Computed properties of Ga3BN3As (P3m1)

This crystal was built from Ga3AlN3As (P3m1; itself made from GaN by substitution) by replacing Al by B.

We optimised the atoms and lattice with plane-wave r2SCAN in our DFT code, keeping the symmetry. For comparison we relaxed it with the hybrid HSE06 (our DFT code) and PBEsol (our DFT code).

Computing times, on virtual CPUs of a shared AMD EPYC server
Method | k-points | One run
r2SCAN (our DFT code) | 13×13×3 | 53 s on 1 CPU
PBEsol (our DFT code) | 13×13×3 | 39 s on 1 CPU
r2SCAN+SOC (our DFT code) | 13×13×3 | 2.5 min on 1 CPU
r2SCAN-L (VASP) | 13×13×3 | not given
HSE06 (our DFT code) | 11×11×3 | 64 s on 4 CPUs
One run is the wall time to compute the 8-atom cell from scratch, at fixed geometry with those k-points, plus any analysis of its bands, orbitals and charges, which differs between methods.

An atom moved by 1.1 Å as the cell relaxed, so its bonds may not be those that it was built with. The cell's proportions changed by 32% as it relaxed. A machine-learned potential finds that this structure, once disturbed, distorts and gains at least 133 meV per atom. HSE06 tends to make a metal's bands too wide and its moments too large, so a GGA is often nearer to measurement. The density of states is a broadened average over interpolated bands, and can be 20% or more from the value at the Fermi level itself.

data_Ga3BN3As
_symmetry_space_group_name_H-M 'P3m1'
_symmetry_Int_Tables_number 156
_cell_length_a 2.955
_cell_length_b 2.955
_cell_length_c 13.661
_cell_angle_alpha 90
_cell_angle_beta 90
_cell_angle_gamma 120
loop_
_atom_site_label
_atom_site_fract_x
_atom_site_fract_y
_atom_site_fract_z
N1 0.6667 0.3333 0.3928
N2 0.3333 0.6667 0.1933
N3 0.6667 0.3333 0.9971
B1 0.3333 0.6667 0.428
Ga1 0.6667 0.3333 0.2488
Ga2 0.6667 0.3333 0.8538
Ga3 0.3333 0.6667 0.0522
As1 0.3333 0.6667 0.5839

Property | Method and value
Formation energy (eV/atom) | r2SCAN gives −0.181, HSE06 gives −0.103, PBEsol gives −0.170
Volume per atom (Å³) | r2SCAN gives 12.92, HSE06 gives 12.85, PBEsol gives 12.55
Density of states at E_F (states/eV per atom) | r2SCAN gives 0.11, HSE06 gives 0.12, PBEsol gives 0.13
Highest phonon at Γ (cm⁻¹) | r2SCAN gives 887, HSE06 gives 904, PBEsol gives 853

It has no band gap in r2SCAN, and the states at the Fermi level are mainly As p, Ga p and Ga s. It has none in HSE06 either.

At 0 K, r2SCAN finds no imaginary vibration at the zone centre, though PBEsol finds it unstable against strain.